Relaxed structures: Ni8Ge3Si

In Ni8Ge3Si, every Ni atom was replaced by Co, Pd or Pt. Each began in the structure of Ni8Ge3Si, and the atoms and the lattice relaxed within its symmetry.

Ni8Ge3Si (P-6m2), unstable to distortion according to a learned potential, relaxed in r2SCAN (VASP):
{"group": "P-6m2", "cell": {"a": 3.953, "c": 10.026}, "sites": [["Ge", "1f", "2/3", "1/3", 0.5], ["Ge", "2h", "1/3", "2/3", 0.2507], ["Ni", "1c", "1/3", "2/3", 0], ["Ni", "1d", "1/3", "2/3", 0.5], ["Ni", "2g", 0, 0, 0.1211], ["Ni", "2g", 0, 0, 0.3733], ["Ni", "2i", "2/3", "1/3", 0.2404], ["Si", "1e", "2/3", "1/3", 0]]}

Ni8Ge3Si (P-6m2), unstable to distortion according to a learned potential, relaxed in PBEsol (GPAW):
{"group": "P-6m2", "cell": {"a": 3.953, "c": 9.991}, "sites": [["Ge", "1f", "2/3", "1/3", 0.5], ["Ge", "2h", "1/3", "2/3", 0.2506], ["Ni", "1c", "1/3", "2/3", 0], ["Ni", "1d", "1/3", "2/3", 0.5], ["Ni", "2g", 0, 0, 0.1216], ["Ni", "2g", 0, 0, 0.3735], ["Ni", "2i", "2/3", "1/3", 0.2417], ["Si", "1e", "2/3", "1/3", 0]]}

Pd8Ge3Si (P-6m2), unstable to distortion according to a learned potential, relaxed in r2SCAN (VASP):
{"group": "P-6m2", "cell": {"a": 4.233, "c": 11.473}, "sites": [["Ge", "1f", "2/3", "1/3", 0.5], ["Ge", "2h", "1/3", "2/3", 0.2598], ["Pd", "1c", "1/3", "2/3", 0], ["Pd", "1d", "1/3", "2/3", 0.5], ["Pd", "2g", 0, 0, 0.1195], ["Pd", "2g", 0, 0, 0.3713], ["Pd", "2i", "2/3", "1/3", 0.2318], ["Si", "1e", "2/3", "1/3", 0]]}

Pd8Ge3Si (P-6m2), unstable to distortion according to a learned potential, relaxed in PBEsol (GPAW):
{"group": "P-6m2", "cell": {"a": 4.23, "c": 11.232}, "sites": [["Ge", "1f", "2/3", "1/3", 0.5], ["Ge", "2h", "1/3", "2/3", 0.2562], ["Pd", "1c", "1/3", "2/3", 0], ["Pd", "1d", "1/3", "2/3", 0.5], ["Pd", "2g", 0, 0, 0.121], ["Pd", "2g", 0, 0, 0.3725], ["Pd", "2i", "2/3", "1/3", 0.2362], ["Si", "1e", "2/3", "1/3", 0]]}

Pt8Ge3Si (P-6m2), unstable to distortion according to a learned potential, relaxed in r2SCAN (VASP):
{"group": "P-6m2", "cell": {"a": 4.118, "c": 12.765}, "sites": [["Ge", "1f", "2/3", "1/3", 0.5], ["Ge", "2h", "1/3", "2/3", 0.2773], ["Pt", "1c", "1/3", "2/3", 0], ["Pt", "1d", "1/3", "2/3", 0.5], ["Pt", "2g", 0, 0, 0.1134], ["Pt", "2g", 0, 0, 0.3661], ["Pt", "2i", "2/3", "1/3", 0.2258], ["Si", "1e", "2/3", "1/3", 0]]}

Pt8Ge3Si (P-6m2), unstable to distortion according to a learned potential, relaxed in PBEsol (GPAW):
{"group": "P-6m2", "cell": {"a": 4.157, "c": 12.214}, "sites": [["Ge", "1f", "2/3", "1/3", 0.5], ["Ge", "2h", "1/3", "2/3", 0.2727], ["Pt", "1c", "1/3", "2/3", 0], ["Pt", "1d", "1/3", "2/3", 0.5], ["Pt", "2g", 0, 0, 0.1153], ["Pt", "2g", 0, 0, 0.3663], ["Pt", "2i", "2/3", "1/3", 0.2272], ["Si", "1e", "2/3", "1/3", 0]]}

Pd8Ge3Si (P-6m2), held on the lattice of Ni8Ge3Si, relaxed in r2SCAN (VASP):
{"group": "P-6m2", "cell": {"a": 3.953, "c": 10.026}, "sites": [["Ge", "1f", "2/3", "1/3", 0.5], ["Ge", "2h", "1/3", "2/3", 0.2507], ["Pd", "1c", "1/3", "2/3", 0], ["Pd", "1d", "1/3", "2/3", 0.5], ["Pd", "2g", 0, 0, 0.1232], ["Pd", "2g", 0, 0, 0.3742], ["Pd", "2i", "2/3", "1/3", 0.2449], ["Si", "1e", "2/3", "1/3", 0]]}

Pd8Ge3Si (P-6m2), held on the lattice of Ni8Ge3Si, relaxed in PBEsol (GPAW):
{"group": "P-6m2", "cell": {"a": 3.953, "c": 9.991}, "sites": [["Ge", "1f", "2/3", "1/3", 0.5], ["Ge", "2h", "1/3", "2/3", 0.2507], ["Pd", "1c", "1/3", "2/3", 0], ["Pd", "1d", "1/3", "2/3", 0.5], ["Pd", "2g", 0, 0, 0.1233], ["Pd", "2g", 0, 0, 0.3742], ["Pd", "2i", "2/3", "1/3", 0.2453], ["Si", "1e", "2/3", "1/3", 0]]}
